PdIrGe (Pm)

PdIrGe was built from PdPtGe (Pm; itself made from Pt2Ge by substitution) by replacing Pt by Ir.

How was it computed?
VASP relaxed the cell in PBEsol, with PBE PAW potentials (Ge_d, Pd, Ir), a 500 eV cutoff, Gaussian smearing of 0.1 eV. A copy was also relaxed with the machine-learned potential PET-OMat-S.

Computing times, on virtual CPUs of a shared server
Method | k-points | Work | Runs | Total CPU time
PBEsol (VASP) | 5×8×5 | 4 cells of 9 atoms, relaxed | 33 | 99 min
revTPSS (VASP) | 5×8×5 | 3 cells of 9 atoms, relaxed | 14 | 81 min
PET-OMat-S | n/a | 4 cells of 9 atoms, relaxed, some with phonons and elastic constants | 334 | 3.4 min
This crystal was computed as one of a series. A total includes any relaxation, mostly from another method's geometry, and further runs for band edges, spin states, other properties or references, whose cells and meshes can differ.

The density of states is a broadened average over interpolated bands, and can be 20% or more from the value at the Fermi level itself.

Where are the atoms?
The crystal is monoclinic, Pm (No. 6), with a = 6.378 Å, b = 3.743 Å, c = 6.380 Å, β = 118.9°. Its sites are Ge 1a (2/3, 0, 0.345), 1a (0.337, 0, 0.665), 1b (0.003, 1/2, 0.003); Pd 1b (0.395, 1/2, 0.983), 1b (0.975, 1/2, 0.394), 1a (0.736, 0, 0.003); Ir 1b (0.620, 1/2, 0.594), 1a (0.259, 0, 0.262), 1a (0.008, 0, 0.751).

What does the calculation predict?
Method | Formation energy (eV/atom) | Volume per atom (Å³) | Bulk modulus (GPa) | Density of states within 0.4 eV of E_F (states/eV per atom)
PBEsol | −0.250 | 14.81 | n/a | 0.60
PET-OMat-S | −0.249 | 15.41 | 180 | n/a

It has no band gap in PBEsol, and the states at the Fermi level are mainly Ir d and Pd d.

What is known of its stability?
At 0 K, PET-OMat-S finds a vibration that is very soft or unstable.